Orthorhombic Cd2Pb2SSe3 from first principles

Cd2Pb2SSe3 was built from Ge4SSe3 (Cmmm; itself made from GeSe by substitution) by replacing Ge by Pb, then replacing 50% of the Pb by Cd in an ordered pattern.

VASP relaxed the cell in PBEsol, with PBE PAW potentials (S, Se, Cd, Pb_d), a 450 eV cutoff, Gaussian smearing of 0.1 eV. That geometry also served for the hybrid HSE06 (VASP). A copy was also relaxed with the machine-learned potential PET-MAD-S 1.6.

Computing times, on virtual CPUs of a shared Intel Xeon server
Method | k-points | One run
PBEsol (VASP) | 5×5×9 | 3.3 min on 1 CPU
r2SCAN (VASP) | 5×5×9 | 3.3 min on 2 CPUs
TASK (VASP) | 5×5×9 | 4.5 min on 1 CPU
HSE06 (VASP) | 6×6×10 | 42 min on 16 CPUs
PET-MAD-S 1.6 | n/a | under 1 s on 1 CPU
One run is the wall time to compute the 8-atom cell from scratch, at fixed geometry with those k-points, plus any analysis of its bands, orbitals and charges, which differs between methods. HSE06 (VASP) takes its exact exchange from every second k-point along each axis.

A machine-learned potential finds that this structure, once disturbed, distorts and gains at least 37 meV per atom. The formation energy's elemental references include the S8 molecule. HSE06 tends to make a metal's bands too wide and its moments too large, so a GGA is often nearer to measurement. The density of states is a broadened average over interpolated bands, and can be 20% or more from the value at the Fermi level itself.

Formation energy (eV/atom): PBEsol gives −0.462, PET-MAD-S 1.6 gives −0.625
Volume per atom (Å³): PBEsol gives 24.73, PET-MAD-S 1.6 gives 25.71
Bulk modulus (GPa): PBEsol gives 61, PET-MAD-S 1.6 gives 56
Density of states within 0.4 eV of E_F (states/eV per atom): PBEsol gives 0.18, HSE06 gives 0.11
Shear modulus (GPa): PBEsol gives 28, PET-MAD-S 1.6 gives 28
Debye temperature from elasticity (K): PBEsol gives 218, PET-MAD-S 1.6 gives 221

It has no band gap in PBEsol. It has none in HSE06 either.

At 0 K, r2SCAN in the program VASP finds it unstable, with imaginary vibration at the zone centre (down to 69i cm⁻¹).

Orthorhombic, Cmmm (No. 65), with a = 8.214 Å, b = 11.710 Å, c = 4.113 Å
S 2c (0, 1/2, 1/2)
Pb 4g (0.257, 0, 0)
Cd 4j (0, 0.2521, 1/2)
Se 4e (1/4, 1/4, 0), 2d (0, 0, 1/2)